Cubic La2RuMnO6 from first principles

This crystal was derived from La2TiVO6 (Fm-3m; itself made from LaTiO3 by substitution) by replacing V by Mn, then replacing Ti by Ru.

LDA: plane-wave DFT (our DFT code), gave the structure
HSE06: hybrid DFT (our DFT code), at the LDA geometry
PET-OMat-S: machine-learned potential, relaxed for itself

Computing times, on virtual CPUs of a shared Intel Xeon (Granite Rapids) server
Method | k-points | One run
LDA (our DFT code) | 7×7×7 | 62 s on 1 CPU
r2SCAN (VASP) | 7×7×7 | not given
HSE06 (our DFT code) | 4×4×4 | 1.8 min on 4 CPUs
PET-OMat-S | n/a | under 1 s on 1 CPU
One run is the wall time to compute the 10-atom cell from scratch, at fixed geometry with those k-points, plus any analysis of its bands, orbitals and charges, which differs between methods.

A machine-learned potential finds that this structure, once disturbed, distorts and gains at least 139 meV per atom. The density of states is a broadened average over interpolated bands, and can be 20% or more from the value at the Fermi level itself. LDA: This metal's phonons change too much with the k-mesh or smearing to give. The formation energy's elemental references include antiferromagnetic fcc Mn. Bulk La2RuMnO6 was computed with parallel spins. At its relaxed geometry under LDA, one antiparallel start ends within 15 meV per magnetic atom, so the true order is left open.

The crystal is cubic (Fm-3m). Its primitive cell in POSCAR format:
La2RuMnO6
1.0
0 3.8332 3.8332
3.8332 0 3.8332
3.8332 3.8332 0
O Ru Mn La
6 1 1 2
Direct
0.7429 0.2571 0.2571
0.2571 0.7429 0.2571
0.2571 0.2571 0.7429
0.2571 0.7429 0.7429
0.7429 0.2571 0.7429
0.7429 0.7429 0.2571
0 0 0
0.5 0.5 0.5
0.25 0.25 0.25
0.75 0.75 0.75

Property | Method and value
Formation energy (eV/atom) | LDA gives −2.627
Spin moment per atom (μB) | LDA gives 0.39, HSE06 gives 0.33
Volume per atom (Å³) | LDA gives 11.26, PET-OMat-S gives 12.78
Bulk modulus (GPa) | LDA gives 215
Density of states at E_F (states/eV per atom) | LDA gives 0.29
Shear modulus (GPa) | LDA gives 48

It has no band gap in LDA, and the states at the Fermi level are mainly Ru d and O p.

At 0 K, LDA finds it unstable, with imaginary vibration at the zone centre (down to 224i cm⁻¹).